Computed properties of AlTa2Nb4 (C2/m)

This crystal was built from TiTa2W4 (C2/m; itself made from W by substitution) by replacing W by Nb, then replacing Ti by Al.

We optimised the atoms and lattice with plane-wave r2SCAN in VASP, keeping the symmetry. For comparison we relaxed it with PBEsol (GPAW) and the machine-learned potential PET-OMat-S.

Computing times, on virtual CPUs of a shared Intel Xeon server
Method | k-points | One run
r2SCAN (VASP) | 13×13×6 | not given
r2SCAN (GPAW) | 13×13×6 | 12 min on 8 CPUs
PBEsol (GPAW) | 13×13×6 | 4.1 min on 8 CPUs
PET-OMat-S | n/a | under 1 s on 1 CPU
One run is the wall time to compute the 7-atom cell from scratch, at fixed geometry with those k-points, plus any analysis of its bands, orbitals and charges, which differs between methods.

The density of states is a broadened average over interpolated bands, and can be 20% or more from the value at the Fermi level itself.

The crystal is monoclinic (C2/m). Its primitive cell in fractional coordinates:
a, b, c = 5.39, 5.39, 7.225 Å; α, β, γ = 100.7°, 100.7°, 37.11°
Al 0 0 0.5
Ta 0.716 0.716 0.6404
Ta 0.284 0.284 0.3596
Nb 0.5677 0.5677 0.216
Nb 0.8557 0.8557 0.0775
Nb 0.1443 0.1443 0.9225
Nb 0.4323 0.4323 0.784

Method | Formation energy (eV/atom) | Volume per atom (Å³) | Bulk modulus (GPa) | Density of states at E_F (states/eV per atom)
r2SCAN | −0.070 | 17.74 | n/a | 0.90
PBEsol | −0.045 | 17.31 | n/a | 1.03
PET-OMat-S | −0.048 | 18.03 | 159 | n/a

It has no band gap in r2SCAN, and the states at the Fermi level are mainly Nb d and Ta d.

At 0 K, PET-OMat-S finds no imaginary vibration in a supercell of 56 atoms.